Relaxed structures: La2PTe

Films of La2PTe with (11-20) faces were cut to different thicknesses. Each has the bulk's composition, and bare surfaces. Indices refer to the conventional cell of the ordered crystal (R3m). The in-plane lattice was held at the bulk's, and all atoms relaxed.

The (11-20) surface of La2PTe (R3m), 4.2 Å film, relaxed in r2SCAN:
8
Lattice="8.0993 -0.0135 0 -2.2891 7.1181 0 0 0 15.1211" pbc="T T F"
Te 3.915 5.115 6.067
La 3.047 1.964 6.675
P -0.168 6.432 6.904
La 6.633 3.898 7.31
La 7.778 0.339 7.811
P 0.977 2.873 8.217
La 1.903 5.523 8.446
Te 5.059 1.556 9.055

The (11-20) surface of La2PTe (R3m), 4.2 Å film, relaxed in PBEsol:
8
Lattice="8.0007 0.0002 0 -2.2495 6.9948 0 0 0 15.1211" pbc="T T F"
Te 3.862 5.066 6.101
La 3.018 1.94 6.658
P -0.151 6.314 6.918
La 6.564 3.818 7.262
La 7.688 0.321 7.859
P 0.974 2.817 8.203
La 1.893 5.437 8.463
Te 4.987 1.569 9.021

The (11-20) surface of La2PTe (R3m), 8.5 Å film, relaxed in r2SCAN:
16
Lattice="8.0993 -0.0135 0 -2.2891 7.1181 0 0 0 19.3634" pbc="T T F"
Te 3.98 5.106 6.312
La 2.785 2.114 6.633
P -0.282 6.526 6.575
La -1.233 3.893 6.658
Te 5.225 1.639 8.535
P 0.846 2.828 8.533
La 1.62 5.685 8.567
La 5.814 7.039 8.62
La 6.959 3.48 10.743
La 2.764 2.126 10.796
Te 4.081 5.198 10.829
P -0.298 6.387 10.831
La -0.088 0.334 12.706
La 1.64 5.673 12.73
P 0.862 2.967 12.788
Te 5.124 1.547 13.051

The (11-20) surface of La2PTe (R3m), 8.5 Å film, relaxed in PBEsol:
16
Lattice="8.0007 0.0002 0 -2.2495 6.9948 0 0 0 19.3634" pbc="T T F"
Te 3.971 5.038 6.417
P -0.281 6.394 6.615
La 2.753 2.093 6.7
La -1.194 3.77 6.676
Te 5.17 1.64 8.57
P 0.812 2.793 8.576
La 1.618 5.607 8.598
La 5.736 6.942 8.612
La 2.742 2.109 10.765
La 6.86 3.445 10.752
Te 4.045 5.138 10.793
P -0.313 6.291 10.788
La -0.069 0.273 12.688
P 0.844 2.896 12.749
La 1.628 5.59 12.663
Te 5.096 1.541 12.946

The (11-20) surface of La2PTe (R3m), 12.7 Å film, relaxed in r2SCAN:
24
Lattice="8.0993 -0.0135 0 -2.2891 7.1181 0 0 0 23.6057" pbc="T T F"
Te 3.973 5.101 6.261
La 2.779 2.116 6.618
La -1.238 3.894 6.608
P -0.275 6.516 6.554
Te 5.228 1.671 8.51
P 0.822 2.85 8.507
La 1.63 5.721 8.582
La 5.8 7.033 8.569
La -1.121 3.565 10.718
P -0.312 6.433 10.729
La 2.717 2.154 10.754
Te 4.079 5.199 10.755
La 0.024 0.006 12.887
Te 5.224 1.64 12.851
P 0.833 2.874 12.877
La 1.572 5.713 12.852
La 2.775 2.162 15.024
La 6.944 3.474 15.037
Te 4.084 5.23 15.095
P -0.322 6.409 15.099
La -0.093 0.335 16.998
La 1.634 5.675 16.988
P 0.87 2.957 17.052
Te 5.117 1.542 17.345

The (11-20) surface of La2PTe (R3m), 12.7 Å film, relaxed in PBEsol:
24
Lattice="8.0007 0.0002 0 -2.2495 6.9948 0 0 0 23.6057" pbc="T T F"
Te 3.957 5.039 6.402
P -0.264 6.392 6.639
La 2.752 2.094 6.706
La -1.205 3.784 6.677
Te 5.168 1.666 8.586
P 0.804 2.81 8.572
La 1.631 5.636 8.647
La 5.725 6.932 8.615
La -1.113 3.495 10.747
P -0.314 6.32 10.738
La 2.692 2.128 10.772
Te 4.043 5.119 10.774
Te 5.168 1.621 12.832
La 1.568 5.626 12.833
P 0.811 2.823 12.867
La -2.238 6.992 12.859
La 2.756 2.138 14.959
La 6.85 3.435 14.99
Te 4.043 5.164 15.02
P -0.321 6.308 15.033
La -0.08 0.286 16.929
La 1.628 5.592 16.899
P 0.86 2.894 16.967
Te 5.082 1.541 17.204

The (11-20) surface of La2PTe (R3m), 17.0 Å film, relaxed in r2SCAN:
32
Lattice="8.0993 -0.0135 0 -2.2891 7.1181 0 0 0 27.848" pbc="T T F"
Te 3.973 5.105 6.221
P -0.278 6.521 6.514
La 2.778 2.122 6.58
La -1.237 3.89 6.571
Te 5.222 1.671 8.477
P 0.826 2.846 8.478
La 1.625 5.716 8.539
La 5.795 7.032 8.514
La 2.723 2.162 10.719
La -1.128 3.573 10.677
Te 4.073 5.208 10.705
P -0.308 6.439 10.7
Te 5.217 1.666 12.829
P 0.819 2.874 12.843
La -2.278 7.108 12.846
La 1.589 5.74 12.851
La 2.734 2.181 14.997
La -1.134 3.549 15.002
Te 4.073 5.225 15.019
P -0.325 6.433 15.005
Te 5.218 1.649 17.143
P 0.836 2.88 17.148
La 1.578 5.721 17.129
La 0.016 0.014 17.171
La 2.77 2.157 19.309
La 6.939 3.473 19.334
Te 4.078 5.23 19.371
P -0.319 6.405 19.37
La -0.093 0.33 21.278
P 0.867 2.962 21.334
La 1.633 5.681 21.268
Te 5.117 1.546 21.628

The (11-20) surface of La2PTe (R3m), 17.0 Å film, relaxed in PBEsol:
32
Lattice="8.0007 0.0002 0 -2.2495 6.9948 0 0 0 27.848" pbc="T T F"
Te 3.959 5.043 6.396
P -0.266 6.394 6.639
La 2.751 2.099 6.705
La -1.203 3.779 6.673
Te 5.163 1.67 8.587
P 0.805 2.81 8.578
La 1.631 5.633 8.641
La 5.721 6.934 8.604
La -1.119 3.501 10.745
P -0.308 6.324 10.745
La 2.698 2.134 10.774
Te 4.039 5.127 10.764
Te 5.156 1.648 12.853
P 0.807 2.826 12.865
La 1.584 5.65 12.868
La 5.751 6.982 12.865
La 2.709 2.153 14.98
La 6.875 3.485 14.983
Te 4.032 5.145 14.995
P -0.317 6.323 14.983
La 0.005 0.004 17.103
Te 5.164 1.63 17.084
P 0.817 2.826 17.103
La 1.573 5.632 17.074
La 2.755 2.136 19.207
La 6.846 3.436 19.244
Te 4.039 5.167 19.261
P -0.32 6.307 19.27
La 1.627 5.597 21.143
La -0.079 0.282 21.175
P 0.858 2.897 21.209
Te 5.084 1.545 21.452
